Relaxed structures: Cu2GaAlO4

Biaxial strain was applied to Cu2GaAlO4 in the (0001) plane. Positive strain is tensile. The atoms and the rest of the lattice relaxed, so that the only stress is the imposed one.

Cu2GaAlO4 (P-3m1), +1% biaxial strain in the (0001) plane, relaxed in PBE:
{"group": "P-3m1", "cell": {"a": 2.978, "c": 11.438}, "sites": [["Al", "1a", 0, 0, 0], ["Cu", "2d", "1/3", "2/3", 0.2464], ["Ga", "1b", 0, 0, 0.5], ["O", "2d", "1/3", "2/3", 0.0825], ["O", "2d", "1/3", "2/3", 0.4099]]}

Cu2GaAlO4 (P-3m1), +2% biaxial strain in the (0001) plane, relaxed in PBE:
{"group": "P-3m1", "cell": {"a": 3.007, "c": 11.395}, "sites": [["Al", "1a", 0, 0, 0], ["Cu", "2d", "1/3", "2/3", 0.2464], ["Ga", "1b", 0, 0, 0.5], ["O", "2d", "1/3", "2/3", 0.0821], ["O", "2d", "1/3", "2/3", 0.4104]]}

Cu2GaAlO4 (P-3m1), +3% biaxial strain in the (0001) plane, relaxed in PBE:
{"group": "P-3m1", "cell": {"a": 3.037, "c": 11.353}, "sites": [["Al", "1a", 0, 0, 0], ["Cu", "2d", "1/3", "2/3", 0.2465], ["Ga", "1b", 0, 0, 0.5], ["O", "2d", "1/3", "2/3", 0.0817], ["O", "2d", "1/3", "2/3", 0.411]]}

Cu2GaAlO4 (P-3m1), +3% biaxial strain in the (0001) plane, other dimensions held, relaxed in PBE:
{"group": "P-3m1", "cell": {"a": 3.037, "c": 11.48}, "sites": [["Al", "1a", 0, 0, 0], ["Cu", "2d", "1/3", "2/3", 0.2465], ["Ga", "1b", 0, 0, 0.5], ["O", "2d", "1/3", "2/3", 0.0819], ["O", "2d", "1/3", "2/3", 0.4107]]}
